Relaxed structures: BaYF5

In BaYF5, one Y atom in 4 was replaced by Cd, La or Eu. All runs used one cell of 28 atoms, in which the atoms and the lattice relaxed.

BaYF5 (C2/c), relaxed in PBEsol (our DFT code):
{"group": "C2/c", "cell": {"a": 4.393, "b": 16.071, "c": 5.832, "beta": 92.83}, "sites": [["Ba", "4e", 0, 0.173, 0.75], ["F", "4e", 0, 0.1178, 0.25], ["F", "8f", 0.0114, 0.3158, 0.5108], ["F", "8f", 0.2268, 0.4649, 0.0944], ["Y", "4e", 0, 0.4262, 0.75]]}

BaYF5 (C2/c), relaxed in r2SCAN (our DFT code):
{"group": "C2/c", "cell": {"a": 4.425, "b": 16.16, "c": 5.864, "beta": 92.67}, "sites": [["Ba", "4e", 0, 0.1726, 0.75], ["F", "4e", 0, 0.1181, 0.25], ["F", "8f", 0.0113, 0.3162, 0.511], ["F", "8f", 0.227, 0.4655, 0.0934], ["Y", "4e", 0, 0.4261, 0.75]]}

BaYF5 (C2/c), relaxed in PBE0 (our DFT code):
{"group": "C2/c", "cell": {"a": 4.422, "b": 16.215, "c": 5.904, "beta": 92.92}, "sites": [["Ba", "4e", 0, 0.1729, 0.25], ["F", "4e", 0, 0.1161, 0.75], ["F", "8f", 0.0115, 0.3165, 0.013], ["F", "8f", 0.2233, 0.4647, 0.5941], ["Y", "4e", 0, 0.4267, 0.25]]}

BaYF5 (started in C2/c), relaxed in AM05 (SIESTA):
{"group": "P-1", "cell": {"a": 4.417, "b": 5.886, "c": 8.391, "alpha": 89.29, "beta": 74.78, "gamma": 87.21}, "sites": [["Ba", "2i", 0.1731, 0.2501, 0.6539], ["F", "2i", 0.1177, 0.7496, 0.7648], ["F", "2i", 0.2396, 0.5938, 0.0705], ["F", "2i", 0.3048, 0.012, 0.3673], ["F", "2i", 0.3094, 0.0935, 0.9296], ["F", "2i", 0.3277, 0.4879, 0.3675], ["Y", "2i", 0.4265, 0.25, 0.1467]]}

Cd substituting for Y in BaYF5 (C2/c), 1 in 4, spin-polarized, relaxed in PBEsol (our DFT code):
28
Lattice="4.1548 -0.0007 5.8096 -4.6829 0.001 5.8071 2.2109 -8.0153 0.0005" pbc="T T T"
F 2.143 -6.072 1.451
Ba -0.067 -2.759 1.453
F 1.032 -0.522 2.282
F -0.189 -5.055 2.859
F 2.142 -2.964 2.941
F 0.858 -7.432 3.477
F -0.279 -1.958 4.306
Ba 2.026 -5.211 4.35
Y -2.406 -1.186 4.356
Cd 2.009 -1.218 4.356
F -1.253 -7.438 5.241
F 3.207 -7.496 5.32
F -2.502 -2.969 5.757
F 1.885 -2.964 5.774
F 4.193 -5.07 5.87
F -0.21 -5.05 5.856
F -1.502 -0.541 6.336
F 2.988 -0.522 6.427
Y -0.35 -6.813 7.235
Y 4.112 -6.818 7.288
F 1.882 -6.146 7.262
Ba -0.328 -2.729 7.257
F 0.843 -0.542 8.188
F -0.428 -5.062 8.647
F 1.843 -2.968 8.763
F 0.554 -7.498 9.2
Ba 1.734 -5.244 10.17
F -0.379 -1.963 10.217

Cd substituting for Y in BaYF5 (C2/c), 1 in 4, spin-polarized, relaxed in r2SCAN (our DFT code):
28
Lattice="4.1371 -0.009 5.9397 -4.6351 0.0006 5.9171 2.2018 -8.1532 0.0118" pbc="T T T"
F 2.127 -6.115 1.51
Ba -0.049 -2.967 1.493
F 0.777 -0.486 2.06
F -0.184 -5.163 2.959
F 2.128 -3.027 2.966
F 0.89 -7.539 3.606
Ba 2.068 -5.305 4.448
F -0.233 -1.936 4.38
Cd 2.019 -1.337 4.437
Y -2.381 -1.215 4.451
F -1.241 -7.515 5.305
F 3.427 -7.798 5.633
F -2.46 -3.03 5.842
F -0.181 -5.106 5.943
F 1.934 -3.035 5.925
F 4.173 -5.232 6.021
F -1.531 -0.535 6.462
F 3.253 -0.517 6.867
Y -0.326 -6.862 7.303
F 1.895 -6.239 7.417
Ba -0.294 -2.741 7.37
Y 4.101 -6.935 7.539
F 0.866 -0.541 8.399
F -0.389 -5.121 8.771
F 1.833 -3.01 8.964
F 0.308 -7.689 9.256
Ba 1.708 -5.331 10.356
F -0.386 -1.933 10.475

Cd substituting for Y in BaYF5 (C2/c), 1 in 4, spin-polarized, relaxed in PBE0 (our DFT code):
28
Lattice="4.1448 0.037 5.9734 -4.6666 0.1345 5.9672 2.2913 -8.1717 -0.1127" pbc="T T T"
F 2.19 -6.207 1.41
Ba -0.049 -2.785 1.393
F 0.966 -0.567 2.213
F -0.143 -5.046 2.889
F 2.173 -3.078 2.876
F 0.972 -7.443 3.547
Cd 2.026 -1.312 4.229
Ba 2.086 -5.175 4.42
F -0.233 -1.856 4.455
Y -2.37 -1.134 4.509
F -1.131 -7.475 5.288
F 3.388 -7.858 5.629
F -2.452 -2.939 5.872
F 1.966 -2.937 5.86
F 4.208 -5.188 5.985
F -0.139 -5.068 5.952
F 2.843 -0.197 6.352
F -1.5 -0.448 6.53
Y -0.277 -6.847 7.348
F 1.976 -6.183 7.349
Ba -0.236 -2.682 7.345
Y 4.157 -6.78 7.571
F 0.946 -0.446 8.461
F -0.367 -5.034 8.772
F 1.872 -2.874 9.001
F 0.521 -7.442 9.356
Ba 1.752 -5.22 10.417
F -0.368 -1.786 10.561

La substituting for Y in BaYF5 (C2/c), 1 in 4, relaxed in PBEsol (our DFT code):
28
Lattice="4.1343 -0.0028 5.8759 -4.6974 0.0011 5.901 2.2115 -8.1095 -0.005" pbc="T T T"
F 2.14 -6.229 1.487
Ba -0.069 -2.85 1.48
F 1.132 -0.594 2.244
F -0.186 -5.136 2.911
F 2.125 -3.097 2.945
F 0.86 -7.553 3.516
Ba 2.019 -5.324 4.414
F -0.278 -1.963 4.39
Y -2.422 -1.186 4.427
La 2.004 -1.194 4.406
F -1.273 -7.527 5.309
F 3.168 -7.462 5.401
F -2.513 -2.966 5.839
F -0.25 -5.118 5.927
F 1.879 -3.104 5.869
F 4.213 -5.127 5.971
F -1.486 -0.525 6.399
F 2.866 -0.603 6.579
Y -0.347 -6.883 7.31
F 1.859 -6.167 7.347
Ba -0.347 -2.812 7.345
Y 4.061 -6.903 7.401
F 0.767 -0.532 8.327
F -0.47 -5.093 8.724
F 1.812 -2.965 8.881
F 0.533 -7.423 9.328
Ba 1.702 -5.254 10.285
F -0.421 -1.967 10.346

La substituting for Y in BaYF5 (C2/c), 1 in 4, relaxed in r2SCAN (our DFT code):
28
Lattice="4.1736 -0.0034 5.9185 -4.7226 0.0009 5.93 2.228 -8.1591 -0.001" pbc="T T T"
F 2.159 -6.261 1.499
Ba -0.067 -2.865 1.489
F 1.145 -0.59 2.259
F -0.18 -5.175 2.93
F 2.145 -3.116 2.964
F 0.876 -7.613 3.533
Ba 2.044 -5.365 4.444
F -0.276 -1.984 4.421
La 2.027 -1.204 4.435
Y -2.434 -1.194 4.451
F -1.277 -7.582 5.343
F 3.196 -7.519 5.452
F 1.904 -3.123 5.908
F -2.523 -2.975 5.871
F -0.241 -5.155 5.962
F 4.253 -5.169 6.017
F -1.486 -0.515 6.428
F 2.897 -0.6 6.625
Y -0.339 -6.922 7.353
F 1.885 -6.197 7.399
Ba -0.337 -2.821 7.388
Y 4.103 -6.945 7.455
F 0.78 -0.523 8.389
F -0.459 -5.128 8.773
F 1.839 -2.972 8.938
F 0.547 -7.471 9.381
Ba 1.73 -5.289 10.35
F -0.405 -1.989 10.406

La substituting for Y in BaYF5 (C2/c), 1 in 4, relaxed in PBE0 (our DFT code):
28
Lattice="4.1558 -0.0029 5.9486 -4.7367 0.0007 5.9844 2.2265 -8.1863 -0.0073" pbc="T T T"
F 2.153 -6.316 1.508
Ba -0.071 -2.874 1.499
F 1.154 -0.603 2.275
F -0.191 -5.198 2.937
F 2.136 -3.115 2.993
F 0.845 -7.62 3.562
F -0.286 -1.952 4.444
Ba 2.028 -5.376 4.472
Y -2.445 -1.191 4.488
La 2.013 -1.196 4.462
F -1.278 -7.6 5.385
F 3.202 -7.524 5.471
F 1.884 -3.122 5.933
F -2.533 -2.983 5.905
F -0.261 -5.184 6.016
F 4.237 -5.184 6.062
F -1.517 -0.532 6.48
F 2.86 -0.611 6.661
Y -0.359 -6.958 7.407
F 1.863 -6.253 7.441
Ba -0.359 -2.842 7.442
Y 4.081 -6.976 7.495
F 0.777 -0.539 8.439
F -0.483 -5.153 8.825
F 1.81 -2.982 9.009
F 0.51 -7.49 9.446
Ba 1.701 -5.308 10.417
F -0.435 -1.957 10.486

La substituting for Y in BaYF5 (C2/c), 1 in 4, relaxed in AM05 (SIESTA):
28
Lattice="4.1563 -0.0034 5.9348 -4.7233 0.0012 5.9607 2.2242 -8.1707 -0.0048" pbc="T T T"
F 2.152 -6.281 1.501
Ba -0.068 -2.874 1.495
F 1.151 -0.606 2.268
F -0.183 -5.184 2.936
F 2.139 -3.11 2.982
F 0.865 -7.612 3.546
F -0.279 -1.981 4.439
La 2.015 -1.197 4.45
Ba 2.034 -5.362 4.461
Y -2.436 -1.188 4.471
F -1.279 -7.585 5.367
F 3.191 -7.515 5.466
F 1.889 -3.119 5.92
F -2.527 -2.98 5.89
F -0.251 -5.168 5.991
F 4.238 -5.172 6.039
F -1.498 -0.526 6.454
F 2.868 -0.617 6.644
Y -0.35 -6.942 7.383
F 1.869 -6.212 7.426
Ba -0.349 -2.835 7.417
Y 4.084 -6.963 7.477
F 0.771 -0.532 8.421
F -0.475 -5.136 8.803
F 1.821 -2.978 8.975
F 0.523 -7.471 9.417
Ba 1.71 -5.291 10.385
F -0.424 -1.984 10.447

Eu substituting for Y in BaYF5 (C2/c), 1 in 4, spin-polarized, relaxed in PBEsol (our DFT code):
28
Lattice="4.1228 -0.0001 5.8375 -4.6806 -0.0004 5.8598 2.2006 -8.064 -0.0052" pbc="T T T"
F 2.131 -6.182 1.464
Ba -0.07 -2.811 1.467
F 1.113 -0.594 2.302
F -0.187 -5.1 2.874
F 2.126 -3.02 2.968
F 0.845 -7.501 3.481
Ba 2 -5.281 4.386
F -0.239 -1.904 4.367
Y -2.413 -1.182 4.393
Eu 1.992 -1.189 4.38
F -1.26 -7.488 5.287
F 3.168 -7.467 5.319
F -2.519 -2.961 5.794
F 1.859 -3.021 5.794
F -0.241 -5.091 5.903
F 4.182 -5.095 5.915
F -1.49 -0.541 6.378
F 2.876 -0.596 6.459
Y -0.349 -6.864 7.289
Y 4.054 -6.872 7.322
F 1.854 -6.155 7.302
Ba -0.349 -2.785 7.306
F 0.789 -0.545 8.242
F -0.466 -5.083 8.691
F 1.819 -2.96 8.828
F 0.53 -7.454 9.3
Ba 1.705 -5.254 10.224
F -0.458 -1.903 10.255

Eu substituting for Y in BaYF5 (C2/c), 1 in 4, spin-polarized, relaxed in r2SCAN (our DFT code):
28
Lattice="4.162 -0.0005 5.8767 -4.7055 0.0003 5.8853 2.2176 -8.1103 -0.002" pbc="T T T"
F 2.149 -6.21 1.475
Ba -0.068 -2.822 1.476
F 1.121 -0.584 2.327
F -0.183 -5.137 2.889
F 2.143 -3.03 2.987
F 0.858 -7.556 3.494
Ba 2.022 -5.319 4.412
F -0.232 -1.924 4.397
Y -2.423 -1.19 4.415
Eu 2.016 -1.198 4.407
F -1.261 -7.541 5.32
F 3.196 -7.522 5.359
F -2.528 -2.97 5.821
F 1.888 -3.031 5.828
F -0.232 -5.126 5.936
F 4.221 -5.132 5.954
F -1.493 -0.536 6.409
F 2.909 -0.587 6.491
Y -0.34 -6.901 7.331
F 1.879 -6.184 7.345
Ba -0.338 -2.795 7.345
Y 4.095 -6.911 7.368
F 0.806 -0.538 8.295
F -0.455 -5.118 8.738
F 1.847 -2.969 8.88
F 0.553 -7.504 9.349
Ba 1.734 -5.289 10.284
F -0.447 -1.923 10.308

Eu substituting for Y in BaYF5 (C2/c), 1 in 4, spin-polarized, relaxed in PBE0 (our DFT code):
28
Lattice="4.1443 -0.0003 5.9084 -4.717 0.0002 5.9394 2.2158 -8.1378 -0.0076" pbc="T T T"
F 2.144 -6.264 1.481
Ba -0.071 -2.833 1.485
F 1.13 -0.595 2.341
F -0.191 -5.159 2.897
F 2.132 -3.033 3.014
F 0.83 -7.567 3.523
Ba 2.009 -5.333 4.439
F -0.242 -1.898 4.429
Eu 2.003 -1.191 4.434
Y -2.432 -1.186 4.452
F -1.257 -7.556 5.359
F 3.194 -7.531 5.383
F -2.54 -2.976 5.857
F 1.872 -3.034 5.855
F -0.248 -5.152 5.992
F 4.204 -5.152 5.999
F -1.525 -0.554 6.464
F 2.875 -0.598 6.53
Y -0.357 -6.935 7.385
Y 4.073 -6.942 7.41
F 1.858 -6.238 7.392
Ba -0.357 -2.813 7.399
F 0.804 -0.556 8.346
F -0.477 -5.141 8.79
F 1.823 -2.975 8.952
F 0.517 -7.518 9.418
Ba 1.708 -5.305 10.353
F -0.473 -1.897 10.383
